Relaxed structures: SiGe

One point defect at a time was put into SiGe: Si vacancy (site 1 of 6); Si-on-Ge antisite (site 1 of 6); Ge vacancy (site 5 of 6). The perfect cell has 36 atoms. Its lattice was held, and the atoms relaxed.

A neutral Si vacancy (site 1 of 6) in SiGe (Cm), 36-atom cell, relaxed in PBEsol (GPAW):
35
Lattice="5.4663 5.8785 -0.0001 5.4663 -5.8785 -0.0001 0.1149 0 -12.9362" pbc="T T T"
Si 8.436 -1.911 -12.443
Si 8.436 1.911 -12.443
Si 2.813 0 -12.193
Si 6.062 -1.899 -11.866
Si 6.062 1.899 -11.866
Si 0.545 0 -11.551
Si 4.92 -3.846 -10.992
Si 4.909 0 -10.999
Si 4.92 3.846 -10.992
Ge 4.74 -3.889 -8.587
Ge 4.768 0 -8.578
Ge 4.74 3.889 -8.587
Si 0.309 0 -7.688
Si 5.782 -1.96 -7.613
Si 5.782 1.96 -7.613
Ge 2.657 0 -7.265
Ge 8.124 -1.978 -7.249
Ge 8.124 1.978 -7.249
Ge 2.8 -1.943 -5.69
Ge 8.241 0 -5.739
Ge 2.8 1.943 -5.69
Ge 10.636 0 -5.335
Ge 5.198 -1.956 -5.244
Ge 5.198 1.956 -5.244
Si 6.235 -3.955 -4.358
Si 6.235 3.955 -4.358
Si 6.273 0 -4.328
Ge 6.099 -4.027 -1.939
Ge 6.705 0 -1.945
Ge 6.099 4.027 -1.939
Ge 5.163 -1.838 -1.248
Ge 5.163 1.838 -1.248
Si 2.778 -1.899 -0.719
Ge 10.066 0 -0.703
Si 2.778 1.899 -0.719

A neutral Si-on-Ge antisite (site 1 of 6) in SiGe (Cm), 36-atom cell, relaxed in PBEsol (GPAW):
36
Lattice="5.4663 5.8785 -0.0001 5.4663 -5.8785 -0.0001 0.1149 0 -12.9362" pbc="T T T"
Si 8.226 -1.961 -12.212
Si 2.76 0 -12.211
Si 8.226 1.961 -12.212
Si 5.908 -1.959 -11.739
Si 0.443 0 -11.729
Si 5.908 1.959 -11.739
Si 4.808 -3.917 -10.957
Si 4.81 0 -10.958
Si 4.808 3.917 -10.957
Ge 4.779 -3.917 -8.55
Ge 4.782 0 -8.552
Ge 4.779 3.917 -8.55
Si 5.829 -1.959 -7.646
Si 0.354 0 -7.647
Si 5.829 1.959 -7.646
Ge 8.168 -1.939 -7.21
Ge 2.693 0 -7.232
Ge 8.168 1.939 -7.21
Si 8.314 0 -5.775
Ge 2.841 -1.957 -5.74
Ge 2.841 1.957 -5.74
Ge 5.229 -1.952 -5.288
Ge 10.65 0 -5.293
Ge 5.229 1.952 -5.288
Si 6.281 -3.926 -4.43
Si 6.347 0 -4.45
Si 6.281 3.926 -4.43
Ge 6.278 -3.922 -2.033
Ge 6.292 0 -2.047
Ge 6.278 3.922 -2.033
Ge 5.135 -1.956 -1.148
Ge 10.599 0 -1.135
Ge 5.135 1.956 -1.148
Si 2.795 -1.958 -0.64
Si 8.26 0 -0.635
Si 2.795 1.958 -0.64

A neutral Ge vacancy (site 5 of 6) in SiGe (Cm), 36-atom cell, relaxed in PBEsol (GPAW):
35
Lattice="5.4663 5.8785 -0.0001 5.4663 -5.8785 -0.0001 0.1149 0 -12.9362" pbc="T T T"
Si 8.252 -1.963 -12.223
Si 2.799 0 -12.221
Si 8.252 1.963 -12.223
Si 5.932 -1.959 -11.742
Si 0.484 0 -11.726
Si 5.932 1.959 -11.742
Si 4.839 -3.927 -10.965
Si 4.839 3.927 -10.965
Si 4.829 0 -10.943
Ge 4.72 -3.943 -8.56
Ge 4.72 3.943 -8.56
Ge 4.608 0 -8.529
Si 5.712 -1.97 -7.658
Si 5.712 1.97 -7.658
Ge 8.062 -2.057 -7.329
Si 10.922 0 -7.266
Ge 8.062 2.057 -7.329
Ge 2.502 0 -7.068
Ge 8.546 0 -6.039
Ge 2.88 -1.989 -5.63
Ge 2.88 1.989 -5.63
Ge 5.322 -2.046 -5.263
Ge 5.322 2.046 -5.263
Si 6.294 -4.178 -4.453
Si 6.535 0 -4.498
Si 6.294 4.178 -4.453
Ge 6.308 -3.935 -2.067
Ge 6.342 0 -2.09
Ge 6.308 3.935 -2.067
Ge 5.165 -1.954 -1.172
Ge 5.165 1.954 -1.172
Ge 10.631 0 -1.113
Si 2.821 -1.95 -0.655
Si 2.821 1.95 -0.655
Si 8.286 0 -0.637
